Crystal record: YLuTe2 (P4/mmm)

YLuTe2 was derived from YSe (Fm-3m) by replacing 50% of the Y by Lu in an ordered pattern, then replacing Se by Te.

How was it computed?
The geometry is from PBE (420 eV cutoff) under symmetry constraints. Values from the machine-learned potential MACE-MPA-0 and r2SCAN follow a separate relaxation.

Computing times, on virtual CPUs of a shared Intel Xeon (Granite Rapids) server
Method | k-points | One run
PBE | 9×9×6 | 61 s on 1 CPU
r2SCAN | 9×9×6 | 50 s on 1 CPU
HSEsol | 5×5×4 | 2.5 min on 1 CPU
MACE-MPA-0 | n/a | under 1 s on 1 CPU
One run is the wall time to compute the 4-atom cell from scratch, at fixed geometry with those k-points, plus any analysis of its bands, orbitals and charges, which differs between methods.

A machine-learned potential finds that this structure, once disturbed, distorts and gains at least 33 meV per atom. The density of states is a broadened average over interpolated bands, and can be 20% or more from the value at the Fermi level itself. The Fermi velocity is from interpolated bands, which at times puts it 10 to 20% too low.

What does the calculation predict?
Property | PBE | MACE-MPA-0 | r2SCAN
Formation energy (eV/atom) | −1.177 | −1.226 | −1.387
Volume per atom (Å³) | 28.51 | 28.34 | 28.29
Bulk modulus (GPa) | 63 | 60 | 69
Density of states at E_F (states/eV per atom) | 0.57 | n/a | 0.52
Shear modulus (GPa) | 19 | 19 | 24
Highest phonon at Γ (cm⁻¹) | 176 | 162 | n/a
Mean Fermi velocity (10⁵ m/s) | 7.1 | n/a | 7.7

It has no band gap in PBE, and the states at the Fermi level are mainly Y d and Lu d.

What is known of its stability?
At 0 K, PBE finds it unstable, with imaginary vibration at the zone centre (down to 37i cm⁻¹).

Where are the atoms?
{"space_group": "P4/mmm (No. 123)", "abc_angstrom": [4.317, 4.317, 6.118], "angles": [90, 90, 90], "sites": [["Te", "1a", 0, 0, 0], ["Te", "1d", 0.5, 0.5, 0.5], ["Lu", "1b", 0, 0, 0.5], ["Y", "1c", 0.5, 0.5, 0]]}